Relaxed structures: GeSi2C2Sn

In GeSi2C2Sn, one Si atom in 12 (site 2 of 4) was replaced by Al or In. All runs used one cell of 36 atoms, in which the atoms and the lattice relaxed.

GeSi2C2Sn (P3m1), relaxed in PBEsol:
{"group": "P3m1", "cell": {"a": 3.482, "c": 17.569}, "sites": [["C", "1a", 0, 0, 0.1347], ["C", "1b", "1/3", "2/3", 0.2719], ["C", "1c", "2/3", "1/3", 0.4388], ["C", "1c", "2/3", "1/3", 0.8004], ["Ge", "1a", 0, 0, 0.6314], ["Ge", "1b", "1/3", "2/3", 0.9644], ["Si", "1a", 0, 0, 0.0263], ["Si", "1b", "1/3", "2/3", 0.1659], ["Si", "1b", "1/3", "2/3", 0.8296], ["Si", "1c", "2/3", "1/3", 0.6922], ["Sn", "1a", 0, 0, 0.4829], ["Sn", "1c", "2/3", "1/3", 0.3153]]}

Al substituting for Si (site 2 of 4) in GeSi2C2Sn (P3m1), 1 in 12, relaxed in PBEsol:
{"group": "P31m", "cell": {"a": 6.007, "c": 17.714}, "sites": [["Al", "1a", 0, 0, 0.3017], ["C", "1a", 0, 0, 0.1909], ["C", "1a", 0, 0, 0.5624], ["C", "2b", "1/3", "2/3", 0.2], ["C", "2b", "1/3", "2/3", 0.5635], ["C", "3c", 0, 0.3328, 0.8651], ["C", "3c", 0, 0.6669, 0.729], ["Ge", "3c", 0, 0.3321, 0.372], ["Ge", "3c", 0, 0.6639, 0.0345], ["Si", "2b", "1/3", "2/3", 0.3083], ["Si", "3c", 0, 0.3317, 0.9726], ["Si", "3c", 0, 0.6671, 0.834], ["Si", "3c", 0, 0.6687, 0.1685], ["Sn", "1a", 0, 0, 0.685], ["Sn", "2b", "1/3", "2/3", 0.6856], ["Sn", "3c", 0, 0.3347, 0.5188]]}

In substituting for Si (site 2 of 4) in GeSi2C2Sn (P3m1), 1 in 12, relaxed in PBEsol:
{"group": "P31m", "cell": {"a": 6.025, "c": 17.815}, "sites": [["C", "1a", 0, 0, 0.1847], ["C", "1a", 0, 0, 0.5629], ["C", "2b", "1/3", "2/3", 0.1984], ["C", "2b", "1/3", "2/3", 0.5654], ["C", "3c", 0, 0.3325, 0.8646], ["C", "3c", 0, 0.6672, 0.7294], ["Ge", "3c", 0, 0.3614, 0.3752], ["Ge", "3c", 0, 0.6625, 0.0329], ["In", "1a", 0, 0, 0.3074], ["Si", "2b", "1/3", "2/3", 0.3058], ["Si", "3c", 0, 0.3308, 0.9717], ["Si", "3c", 0, 0.6676, 0.834], ["Si", "3c", 0, 0.671, 0.1662], ["Sn", "1a", 0, 0, 0.6856], ["Sn", "2b", "1/3", "2/3", 0.6869], ["Sn", "3c", 0, 0.336, 0.5211]]}
